Relaxed structures: LaMn4Al8

In LaMn4Al8, one Al atom in 16 (10-fold site) was replaced by Zn, Ge or Pb. All runs used one cell of 26 atoms, in which the atoms and the lattice relaxed.

LaMn4Al8 (C2/m), spin-polarized, not the ground state, relaxed in r2SCAN:
{"group": "C2/m", "cell": {"a": 10.399, "b": 8.987, "c": 5.229, "beta": 120.17}, "sites": [["Al", "4g", 0, 0.3464, 0], ["Al", "4h", 0, 0.2308, 0.5], ["Al", "4i", 0.1537, 0.5, 0.6538], ["Al", "4i", 0.2308, 0, 0.7308], ["La", "2a", 0, 0, 0], ["Mn", "4e", 0.25, 0.25, 0], ["Mn", "4f", 0.25, 0.25, 0.5]]}

LaMn4Al8 (C2/m), spin-polarized, not the ground state, relaxed in PBEsol:
{"group": "C2/m", "cell": {"a": 10.217, "b": 8.836, "c": 5.131, "beta": 120.12}, "sites": [["Al", "4g", 0, 0.341, 0], ["Al", "4h", 0, 0.2279, 0.5], ["Al", "4i", 0.1589, 0.5, 0.659], ["Al", "4i", 0.2278, 0, 0.7278], ["La", "2a", 0, 0, 0], ["Mn", "4e", 0.25, 0.25, 0], ["Mn", "4f", 0.25, 0.25, 0.5]]}

LaMn4Al8 (C2/m), spin-polarized, not the ground state, relaxed in HSE06 (doubtful):
{"group": "C2/m", "cell": {"a": 10.615, "b": 9.12, "c": 5.445, "beta": 120.81}, "sites": [["Al", "4g", 0, 0.3475, 0], ["Al", "4h", 0, 0.2293, 0.5], ["Al", "4i", 0.1523, 0.5, 0.6528], ["Al", "4i", 0.2291, 0, 0.729], ["La", "2a", 0, 0, 0], ["Mn", "4e", 0.25, 0.25, 0], ["Mn", "4f", 0.25, 0.25, 0.5]]}

LaMn4Al8 (C2/m), spin-polarized, not the ground state, relaxed in HSE12s (doubtful):
{"group": "C2/m", "cell": {"a": 10.732, "b": 9.202, "c": 5.528, "beta": 120.98}, "sites": [["Al", "4g", 0, 0.3503, 0], ["Al", "4h", 0, 0.2273, 0.5], ["Al", "4i", 0.1498, 0.5, 0.65], ["Al", "4i", 0.2274, 0, 0.7274], ["La", "2a", 0, 0, 0], ["Mn", "4e", 0.25, 0.25, 0], ["Mn", "4f", 0.25, 0.25, 0.5]]}

Zn substituting for Al (10-fold site) in LaMn4Al8 (C2/m), 1 in 16, spin-polarized, not the ground state, relaxed in r2SCAN:
26
Lattice="-4.4994 4.5018 2.6127 4.4994 4.5018 2.6127 4.4994 4.5033 -7.8406" pbc="T T T"
Al 2.416 4.503 -5.227
Al 4.496 6.576 -5.225
Al 3.119 8.996 -5.228
Mn 2.251 2.258 -3.92
Mn 2.247 6.75 -3.919
Mn 6.746 6.758 -3.923
Mn 2.249 11.244 -3.921
Mn 6.75 11.25 -3.922
Al 1.377 4.505 -2.582
La 4.494 4.503 -2.595
Al -0.003 6.932 -2.617
Al 4.498 7.622 -2.617
Al 2.076 9.005 -2.615
Al 4.498 10.388 -2.613
Mn 2.249 6.766 -1.309
Al 0.016 3.124 0.002
Zn 2.403 4.502 -0.001
Al 0.016 5.88 -0.003
Al 4.499 6.586 -0.003
Al 3.119 9.013 -0.001
Mn -2.246 6.742 1.307
Mn 2.254 6.764 1.305
Al 1.377 4.5 2.581
La 4.494 4.501 2.594
Al -0.001 6.92 2.615
Al 2.096 9.004 2.612

Zn substituting for Al (10-fold site) in LaMn4Al8 (C2/m), 1 in 16, spin-polarized, not the ground state, relaxed in PBEsol:
26
Lattice="-4.4104 4.422 2.5587 4.4104 4.422 2.5587 4.4104 4.4221 -7.6762" pbc="T T T"
Al 2.391 4.422 -5.117
Al 4.408 6.428 -5.118
Al 3.009 8.83 -5.116
Mn 2.204 2.217 -3.829
Mn 2.204 6.629 -3.833
Mn 6.614 6.637 -3.843
Mn 2.204 11.033 -3.846
Al -0.002 6.838 -2.558
Al 4.408 7.436 -2.56
Al 2.006 8.844 -2.559
Al 4.408 10.252 -2.558
Al 1.404 4.426 -2.52
La 4.405 4.42 -2.542
Mn 2.204 6.655 -1.272
Al 0.02 3.019 0.001
Zn 2.398 4.422 0
Al 0.02 5.825 -0.001
Al 4.403 6.433 0
Al 3.009 8.858 -0.001
Mn -2.206 6.613 1.284
Mn 2.204 6.653 1.275
Al 1.404 4.418 2.52
La 4.405 4.424 2.542
Al -0.008 6.833 2.558
Al 2.025 8.844 2.559
Mn 2.204 6.627 3.829

Zn substituting for Al (10-fold site) in LaMn4Al8 (C2/m), 1 in 16, spin-polarized, not the ground state, relaxed in HSE06:
26
Lattice="-4.5573 4.5537 2.7258 4.5573 4.5537 2.7258 4.5573 4.5545 -8.1791" pbc="T T T"
Al 2.468 4.554 -5.453
Al 4.554 6.642 -5.452
Mn 2.278 2.283 -4.087
Mn 2.274 6.826 -4.092
Mn 6.832 6.837 -4.088
Al 1.383 4.553 -2.7
Al -0.003 7.021 -2.728
Al 4.556 7.722 -2.722
Al 2.09 9.108 -2.727
Al 4.556 10.494 -2.732
Mn 2.278 6.832 -1.362
Al 0.013 3.172 -0.005
Zn 2.456 4.554 0
Al 0.013 5.936 0.004
Al 4.553 6.631 -0.002
La 0.001 9.108 0.004
Al 3.172 9.108 0.002
Mn 2.278 2.276 1.361
Mn -2.276 6.83 1.36
Mn 2.281 6.832 1.365
Al -1.385 4.554 2.723
Al 1.383 4.555 2.699
La 4.558 4.554 2.721
Al -0.004 7.03 2.727
Al 2.102 9.108 2.725
Mn 2.278 6.825 4.086

Zn substituting for Al (10-fold site) in LaMn4Al8 (C2/m), 1 in 16, spin-polarized, not the ground state, relaxed in HSE12s (doubtful):
26
Lattice="-4.6033 4.5954 2.7676 4.6033 4.5954 2.7676 4.6033 4.5948 -8.3019" pbc="T T T"
Al 2.512 4.595 -5.535
Al 4.6 6.688 -5.533
Mn 2.3 2.301 -4.15
Mn 6.901 6.897 -4.151
Mn 6.904 11.484 -4.151
Mn 2.297 6.888 -4.15
Al 1.377 4.594 -2.751
Al -0.003 7.097 -2.769
Al 4.602 7.813 -2.764
Al 2.095 9.19 -2.767
Al 4.602 10.567 -2.77
Mn 2.304 2.302 -1.382
Mn 2.301 6.887 -1.382
Al 0.006 3.223 -0.005
Zn 2.507 4.595 0
Al 0.006 5.968 0.005
Al 4.601 6.681 -0.001
La 0.004 9.19 0.002
Al 3.223 9.19 0.002
Mn 2.301 2.304 1.383
Mn 2.304 6.888 1.383
La -4.6 4.595 2.766
Al -1.38 4.596 2.766
Al 1.377 4.597 2.752
Al -0.002 7.105 2.769
Al 2.101 9.191 2.768

Ge substituting for Al (10-fold site) in LaMn4Al8 (C2/m), 1 in 16, spin-polarized, not the ground state, relaxed in r2SCAN:
26
Lattice="-4.5007 4.481 2.5979 4.5007 4.481 2.5979 4.5007 4.4825 -7.7962" pbc="T T T"
Al 2.449 4.482 -5.198
Al 4.503 6.531 -5.203
Al 5.876 8.946 -5.137
Mn 2.254 2.249 -3.89
Mn 2.255 6.726 -3.894
Al 1.375 4.499 -2.66
La 4.499 4.483 -2.565
Al 0.002 6.914 -2.594
Al 4.51 7.581 -2.606
Al 2.077 8.963 -2.6
Al 4.51 10.346 -2.594
Mn 2.255 2.268 -1.287
Mn 2.256 6.707 -1.286
Mn 2.255 11.201 -1.305
Al -0.031 3.083 0.006
Ge 2.385 4.481 -0.001
Al -0.031 5.88 -0.007
Al 4.526 6.597 0.006
Al 3.108 8.975 0.01
Mn 2.256 2.256 1.285
Mn 2.255 6.694 1.285
Al -1.393 4.469 2.586
La 4.499 4.48 2.564
Al 0.026 6.847 2.591
Al 2.081 8.962 2.597
Mn 2.254 6.713 3.889

Ge substituting for Al (10-fold site) in LaMn4Al8 (C2/m), 1 in 16, spin-polarized, not the ground state, relaxed in PBEsol:
26
Lattice="-4.4248 4.4063 2.5636 4.4248 4.4063 2.5636 4.4248 4.4043 -7.6873" pbc="T T T"
Al 2.426 4.405 -5.125
Al 4.427 6.403 -5.126
Al 5.816 8.799 -5.08
Mn 2.213 2.205 -3.842
Mn 2.215 6.61 -3.84
Al 1.391 4.417 -2.606
Al 0.002 6.813 -2.56
Al 4.429 7.415 -2.568
Al 2.018 8.811 -2.561
Al 4.429 10.207 -2.554
La 4.42 4.405 -2.538
Mn 2.215 2.234 -1.265
Mn 2.216 6.583 -1.267
Mn 2.215 11.012 -1.282
Al -0.026 3.005 0.007
Ge 2.407 4.406 0.001
Al -0.026 5.806 -0.005
Al 4.448 6.446 0.003
Al 3.015 8.813 0.005
Mn 2.216 2.229 1.269
Mn 2.215 6.578 1.267
La 4.42 4.406 2.54
Al -1.41 4.405 2.561
Al 0.023 6.772 2.562
Al 2.02 8.812 2.564
Mn 2.213 6.607 3.844

Ge substituting for Al (10-fold site) in LaMn4Al8 (C2/m), 1 in 16, spin-polarized, not the ground state, relaxed in HSE06 (doubtful):
26
Lattice="-4.5788 4.5517 2.7134 4.5788 4.5517 2.7134 4.5788 4.5542 -8.1445" pbc="T T T"
Mn 2.296 6.826 -6.787
Al 2.511 4.554 -5.43
Al 4.583 6.621 -5.431
Al 5.948 9.091 -5.336
Mn 2.295 6.833 -4.071
Al 1.369 4.568 -2.811
Al 0.004 7.037 -2.715
Al 4.588 7.714 -2.722
Al 2.093 9.105 -2.717
Al 4.588 10.496 -2.711
Mn 2.295 2.302 -1.353
Mn -2.283 6.832 -1.36
Mn 2.294 6.813 -1.36
Mn 2.295 11.378 -1.362
Al -0.029 3.159 0.008
Ge 2.449 4.552 -0.001
Al -0.029 5.946 -0.01
Al 4.604 6.687 -0.001
La 0.002 9.098 0.03
Al 3.176 9.112 0.01
Mn 2.294 2.292 1.357
Mn 2.295 6.803 1.351
Al -1.403 4.544 2.701
La 4.581 4.558 2.681
Al 0.025 6.969 2.712
Al 2.103 9.104 2.712

Ge substituting for Al (10-fold site) in LaMn4Al8 (C2/m), 1 in 16, spin-polarized, not the ground state, relaxed in HSE12s (doubtful):
26
Lattice="-4.6212 4.5989 2.7644 4.6212 4.5989 2.7644 4.6212 4.5967 -8.2895" pbc="T T T"
Mn 2.318 6.895 -6.904
Al 2.547 4.597 -5.526
Al 4.625 6.679 -5.527
Al 5.977 9.183 -5.414
Mn 2.317 6.903 -4.144
Al 1.356 4.61 -2.874
Al 0.004 7.115 -2.76
Al 4.631 7.816 -2.764
Al 2.099 9.196 -2.762
Al 4.631 10.577 -2.76
Mn 2.314 2.327 -1.38
Mn -2.303 6.899 -1.384
Mn 2.313 6.878 -1.383
Mn 2.317 11.489 -1.379
Al -0.026 3.216 0.003
Ge 2.487 4.598 0.001
Al -0.026 5.981 -0.001
Al 4.644 6.751 0.002
La 0.005 9.187 0.031
Al 3.225 9.199 0.019
Mn 2.313 2.319 1.385
Mn 2.314 6.87 1.382
Al -1.396 4.597 2.747
La 4.626 4.609 2.735
Al 0.023 7.045 2.765
Al 2.115 9.197 2.765

Pb substituting for Al (10-fold site) in LaMn4Al8 (C2/m), 1 in 16, spin-polarized, not the ground state, relaxed in r2SCAN:
26
Lattice="-4.5269 4.5579 2.6362 4.5269 4.5579 2.6362 4.5269 4.5694 -7.9285" pbc="T T T"
Al 2.474 4.566 -5.287
Al 4.526 6.657 -5.287
La 0.02 9.119 -5.262
Al 3.142 9.077 -5.319
Al 5.899 9.086 -5.135
Mn 2.271 6.852 -3.969
Mn 2.261 11.316 -3.954
Mn 6.779 11.396 -3.97
Al 1.372 4.605 -2.803
Al -0.001 7.034 -2.652
Al 4.546 7.72 -2.673
Al 2.124 9.124 -2.651
Al 4.546 10.529 -2.63
Mn 2.26 6.933 -1.349
Mn 6.779 6.853 -1.333
Mn 2.271 11.397 -1.333
Al -0.083 3.116 0.026
Pb 2.504 4.561 -0.005
Al -0.083 6.005 -0.036
Al 4.552 6.798 -0.008
La 0.02 9.13 -0.041
Al 3.142 9.172 0.017
Mn -2.284 6.752 1.308
Mn 2.243 6.927 1.318
Al 0.025 6.881 2.635
Al 2.07 9.119 2.631

Pb substituting for Al (10-fold site) in LaMn4Al8 (C2/m), 1 in 16, spin-polarized, not the ground state, relaxed in PBEsol:
26
Lattice="-4.4442 4.4771 2.5835 4.4442 4.4771 2.5835 4.4442 4.4842 -7.7627" pbc="T T T"
Al 2.453 4.482 -5.176
Al 4.443 6.511 -5.174
Al 3.039 8.92 -5.198
La 0.026 8.952 -5.153
Al 5.836 8.925 -5.046
Mn 2.227 6.724 -3.885
Mn 2.218 11.123 -3.869
Mn 6.657 11.19 -3.881
Al 1.391 4.516 -2.723
Al -0.001 6.931 -2.595
Al 4.46 7.534 -2.612
Al 2.054 8.959 -2.593
Al 4.46 10.385 -2.573
Mn 6.657 6.729 -1.304
Mn 2.218 6.796 -1.316
Mn 2.227 11.195 -1.3
Al -0.078 3.012 0.021
Pb 2.476 4.479 -0.003
Al -0.078 5.945 -0.027
Al 4.472 6.64 -0.006
La 0.026 8.967 -0.032
Al 3.039 8.999 0.013
Mn -2.238 6.638 1.285
Mn 2.206 6.797 1.293
Al 0.028 6.795 2.583
Al 1.998 8.956 2.58

Pb substituting for Al (10-fold site) in LaMn4Al8 (C2/m), 1 in 16, spin-polarized, not the ground state, relaxed in HSE06:
26
Lattice="-4.5906 4.628 2.7385 4.5906 4.628 2.7385 4.5906 4.6364 -8.2306" pbc="T T T"
Al 2.519 4.634 -5.488
Al 4.587 6.737 -5.489
La 0.018 9.262 -5.464
Al 5.964 9.221 -5.326
Mn 2.299 6.963 -4.123
Mn 2.29 11.493 -4.098
Mn 6.875 11.58 -4.118
Al 1.374 4.676 -2.912
Al 4.608 7.845 -2.769
Al -0.004 7.159 -2.749
Al 2.119 9.262 -2.75
Al 4.608 10.679 -2.731
Mn 6.875 6.945 -1.382
Mn 2.29 7.032 -1.402
Mn 2.299 11.561 -1.377
Al -0.064 3.186 0.023
Pb 2.597 4.63 -0.004
Al -0.064 6.074 -0.031
Al 4.615 6.9 -0.006
La 0.018 9.262 -0.035
Al 3.19 9.301 0.016
Mn -2.315 6.862 1.356
Mn 2.275 7.027 1.375
Al -1.401 4.588 2.715
Al 0.024 6.988 2.737
Al 2.084 9.258 2.735

Pb substituting for Al (10-fold site) in LaMn4Al8 (C2/m), 1 in 16, spin-polarized, not the ground state, relaxed in HSE12s (doubtful):
26
Lattice="-4.6343 4.6751 2.7888 4.6343 4.6751 2.7888 4.6343 4.6825 -8.38" pbc="T T T"
Al 2.548 4.681 -5.588
Al 4.631 6.8 -5.589
La 0.018 9.357 -5.556
Al 5.997 9.312 -5.412
Mn 2.322 7.036 -4.202
Mn 2.311 11.619 -4.171
Mn 6.941 11.695 -4.188
Al 1.363 4.724 -2.975
Al -0.004 7.237 -2.798
Al 4.649 7.955 -2.816
Al 2.126 9.356 -2.799
Al 4.649 10.757 -2.782
Mn 6.941 7.017 -1.41
Mn 2.311 7.093 -1.427
Mn 2.322 11.676 -1.396
Al -0.063 3.254 0.024
Pb 2.657 4.677 -0.003
Al -0.063 6.1 -0.031
Al 4.656 6.982 -0.006
La 0.018 9.354 -0.042
Al 3.241 9.392 0.023
Mn -2.339 6.942 1.379
Mn 2.295 7.087 1.403
Al -1.393 4.637 2.759
Al 0.022 7.047 2.788
Al 2.091 9.352 2.785
